Relaxed structures: TiNiGe2

Films of TiNiGe2 were cut with (010) or (100) faces. Each has the bulk's composition, and bare surfaces. Indices refer to the conventional cell of the ordered crystal (Pmn21). The in-plane lattice was held at the bulk's, and all atoms relaxed.

The (010) surface of TiNiGe2 (Pmn21), 11.5 Å film, relaxed in PBEsol:
16
Lattice="5.1299 0 0 0 3.8676 0 0 0 23.053" pbc="T T F"
Ge 3.356 1.934 6.39
Ti 0.718 1.934 6.909
Ni 4.409 0 7.755
Ge 2.014 0 8.045
Ge 4.298 1.934 9.169
Ni 1.696 1.934 9.518
Ge 0.741 0 10.538
Ti 3.288 0 10.769
Ti 0.723 1.934 12.284
Ge 3.306 1.934 12.516
Ni 4.261 0 13.535
Ge 1.733 0 13.884
Ge 4.579 1.934 15.008
Ni 1.844 1.934 15.298
Ti 3.283 0 16.144
Ge 0.791 0 16.663
